Relaxed structures: MoSTe

Sheets with different numbers of (0001) layers were taken from layered MoSTe, stacked as in the bulk. Indices refer to the conventional cell of the ordered crystal (R3m). Each sheet stands free in vacuum, and its atoms and in-plane lattice relaxed.

A sheet of MoSTe (R3m), 2 layers, relaxed in PBE+D3(BJ) (VASP):
6
Lattice="3.3245 0 0 -1.6623 2.8791 0 0 0 22.7406" pbc="T T F"
Te 1.662 0.96 6.43
Mo 0 0 8.342
S 1.662 0.96 9.819
Te 0 0 12.923
Mo 0 1.919 14.834
S 0 0 16.312

A sheet of MoSTe (R3m), 4 layers, relaxed in PBE+D3(BJ) (VASP):
12
Lattice="3.3256 0 0 -1.6628 2.8801 0 0 0 35.4597" pbc="T T F"
Te 1.663 0.96 6.372
Mo 0 0 8.293
S 1.663 0.96 9.766
Te 0 0 12.825
Mo 0 1.92 14.739
S 0 0 16.211
Te 0 1.92 19.257
Mo 1.663 0.96 21.171
S 0 1.92 22.64
Te 1.663 0.96 25.688
Mo 0 0 27.604
S 1.663 0.96 29.07
